Relaxed structures: TaNbW2O8

Films of TaNbW2O8 with (010) faces were cut to different thicknesses. Each has the bulk's composition, and bare surfaces. Indices refer to the conventional cell of the ordered crystal (Cmmm). The in-plane lattice was held at the bulk's, and all atoms relaxed.

The (010) surface of TaNbW2O8 (Cmmm), 3.5 Å film, relaxed in LDA (GPAW):
12
Lattice="5.5608 0 0 0 6.8738 0 0 0 16.0521" pbc="T T F"
O 0 3.437 6.746
O 2.78 3.437 6.744
Nb 0 0 8.026
Ta 2.78 0 8.026
O 1.403 1.461 8.026
O 4.158 1.461 8.026
W 1.391 3.437 8.026
W 4.17 3.437 8.026
O 1.403 5.413 8.026
O 4.158 5.413 8.026
O 0 3.437 9.306
O 2.78 3.437 9.308

The (010) surface of TaNbW2O8 (Cmmm), 7.0 Å film, relaxed in LDA (GPAW):
24
Lattice="5.5608 0 0 0 6.8738 0 0 0 19.5332" pbc="T T F"
O 2.78 3.437 6.248
O 0 3.437 6.524
W 1.528 3.437 7.696
W 4.032 3.437 7.696
O 1.409 1.435 7.967
O 4.152 1.435 7.967
O 1.409 5.438 7.967
O 4.152 5.438 7.967
Ta 2.78 0 8.362
Nb 0 0 8.483
O 0 3.437 9.215
O 2.78 3.437 9.313
O 2.78 0 10.22
O 0 0 10.318
Nb 0 3.437 11.051
Ta 2.78 3.437 11.171
O 1.409 2.002 11.567
O 4.152 2.002 11.567
O 1.409 4.872 11.567
O 4.152 4.872 11.567
W 1.528 0 11.838
W 4.032 0 11.838
O 0 0 13.009
O 2.78 0 13.285

The (010) surface of TaNbW2O8 (Cmmm), 10.4 Å film, relaxed in LDA (GPAW):
36
Lattice="5.5608 0 0 0 6.8738 0 0 0 23.0144" pbc="T T F"
O 2.78 3.437 6.504
O 0 3.437 6.759
O 1.444 1.453 7.939
O 4.117 1.453 7.939
W 1.505 3.437 7.944
W 4.056 3.437 7.944
O 1.444 5.421 7.939
O 4.117 5.421 7.939
Nb 0 0 8.102
Ta 2.78 0 8.306
O 0 3.437 9.399
O 2.78 3.437 9.514
O 0 0 9.959
O 2.78 0 10.165
W 1.222 0 11.507
W 4.339 0 11.507
O 1.381 1.952 11.507
O 4.18 1.952 11.507
Nb 0 3.437 11.507
Ta 2.78 3.437 11.507
O 1.381 4.922 11.507
O 4.18 4.922 11.507
O 2.78 0 12.849
O 0 0 13.055
O 2.78 3.437 13.5
O 0 3.437 13.616
Ta 2.78 0 14.709
Nb 0 0 14.912
O 1.444 1.453 15.076
O 4.117 1.453 15.076
W 1.505 3.437 15.07
W 4.056 3.437 15.07
O 1.444 5.421 15.076
O 4.117 5.421 15.076
O 0 3.437 16.255
O 2.78 3.437 16.51
